Computed properties of Nb2Mo2CN3 (P2/m)

The starting structure is that of NbN (P6_3/mmc), with 1/2 of the Nb replaced by Mo and 1/4 of the N replaced by C in one ordered arrangement.

Method
r2SCAN: meta-GGA DFT (our DFT code), gave the structure
HSE06: hybrid DFT (our DFT code), at the r2SCAN geometry
PBEsol: plane-wave DFT (our DFT code), relaxed for itself

Computing times, on virtual CPUs of a shared AMD EPYC server
Method | k-points | One run
r2SCAN (our DFT code) | 8×13×7 | 96 s on 1 CPU
r2SCAN (VASP) | 8×13×7 | not given
PBEsol (our DFT code) | 8×13×7 | 45 s on 1 CPU
r2SCAN+rVV10 (our DFT code) | 8×13×7 | 57 s on 1 CPU
HSE06 (our DFT code) | 8×12×7 | 53 s on 6 CPUs
HSEsol (our DFT code) | 8×12×7 | 63 s on 6 CPUs
One run is the wall time to compute the 8-atom cell from scratch, at fixed geometry with those k-points, plus any analysis of its bands, orbitals and charges, which differs between methods.

The formation energy's elemental references include diamond-cubic C. HSE06 tends to make a metal's bands too wide and its moments too large, so a GGA is often nearer to measurement. The density of states is a broadened average over interpolated bands, and can be 20% or more from the value at the Fermi level itself.

Structure
The crystal is monoclinic (P2/m). Its primitive cell in fractional coordinates:
a, b, c = 5.104, 2.945, 5.518 Å; α, β, γ = 90°, 89.56°, 90°
C 0 0 0
N 0 0 0.5
N 0.5 0.5 0.5
N 0.5 0.5 0
Nb 0.3331 0 0.2499
Nb 0.6669 0 0.7501
Mo 0.1635 0.5 0.754
Mo 0.8365 0.5 0.246

Properties
Formation energy (eV/atom): r2SCAN gives −0.773, PBEsol gives −0.797
Volume per atom (Å³): r2SCAN gives 10.37, PBEsol gives 10.16
Bulk modulus (GPa): PBEsol gives 356
Density of states at E_F (states/eV per atom): r2SCAN gives 0.26, HSE06 gives 0.19, PBEsol gives 0.27
Shear modulus (GPa): PBEsol gives 209
Debye temperature from elasticity (K): PBEsol gives 743

It has no band gap in r2SCAN, and the states at the Fermi level are mainly Mo d and Nb d. It has none in HSE06 or HSEsol either.

Stability
At 0 K, PBEsol finds no imaginary vibration at the zone centre.